Relaxed structures: TiC

A uniaxial stress strained TiC along [001]. Positive strain is tensile. The atoms and the rest of the lattice relaxed, so that the only stress is the imposed one.

TiC (Fm-3m), -2% uniaxial strain along [001], relaxed in PBEsol (GPAW):
{"group": "I4/mmm", "cell": {"a": 3.051, "c": 4.212}, "sites": [["C", "2b", 0, 0, 0.5], ["Ti", "2a", 0, 0, 0]]}

TiC (Fm-3m), -2% uniaxial strain along [001], relaxed in PBE (VASP):
{"group": "I4/mmm", "cell": {"a": 3.078, "c": 4.249}, "sites": [["C", "2b", 0, 0, 0.5], ["Ti", "2a", 0, 0, 0]]}

TiC (Fm-3m), -1% uniaxial strain along [001], relaxed in PBEsol (GPAW):
{"group": "I4/mmm", "cell": {"a": 3.045, "c": 4.255}, "sites": [["C", "2b", 0, 0, 0.5], ["Ti", "2a", 0, 0, 0]]}

TiC (Fm-3m), -1% uniaxial strain along [001], relaxed in PBE (VASP):
{"group": "I4/mmm", "cell": {"a": 3.072, "c": 4.292}, "sites": [["C", "2b", 0, 0, 0.5], ["Ti", "2a", 0, 0, 0]]}

TiC (Fm-3m), +1% uniaxial strain along [001], relaxed in PBEsol (GPAW):
{"group": "I4/mmm", "cell": {"a": 3.034, "c": 4.341}, "sites": [["C", "2b", 0, 0, 0.5], ["Ti", "2a", 0, 0, 0]]}

TiC (Fm-3m), +1% uniaxial strain along [001], relaxed in PBE (VASP):
{"group": "I4/mmm", "cell": {"a": 3.06, "c": 4.379}, "sites": [["C", "2b", 0, 0, 0.5], ["Ti", "2a", 0, 0, 0]]}

TiC (Fm-3m), +2% uniaxial strain along [001], relaxed in PBEsol (GPAW):
{"group": "I4/mmm", "cell": {"a": 3.028, "c": 4.384}, "sites": [["C", "2b", 0, 0, 0.5], ["Ti", "2a", 0, 0, 0]]}

TiC (Fm-3m), +2% uniaxial strain along [001], relaxed in PBE (VASP):
{"group": "I4/mmm", "cell": {"a": 3.054, "c": 4.422}, "sites": [["C", "2b", 0, 0, 0.5], ["Ti", "2a", 0, 0, 0]]}

TiC (Fm-3m), +2% uniaxial strain along [001], relaxed in r2SCAN (VASP):
{"group": "I4/mmm", "cell": {"a": 3.052, "c": 4.42}, "sites": [["C", "2b", 0, 0, 0.5], ["Ti", "2a", 0, 0, 0]]}

TiC (Fm-3m), +2% uniaxial strain along [001], other dimensions held, relaxed in PBEsol (GPAW):
{"group": "I4/mmm", "cell": {"a": 3.039, "c": 4.384}, "sites": [["C", "2b", 0, 0, 0.5], ["Ti", "2a", 0, 0, 0]]}

TiC (Fm-3m), +2% uniaxial strain along [001], other dimensions held, relaxed in PBE (VASP):
{"group": "I4/mmm", "cell": {"a": 3.066, "c": 4.422}, "sites": [["C", "2b", 0, 0, 0.5], ["Ti", "2a", 0, 0, 0]]}
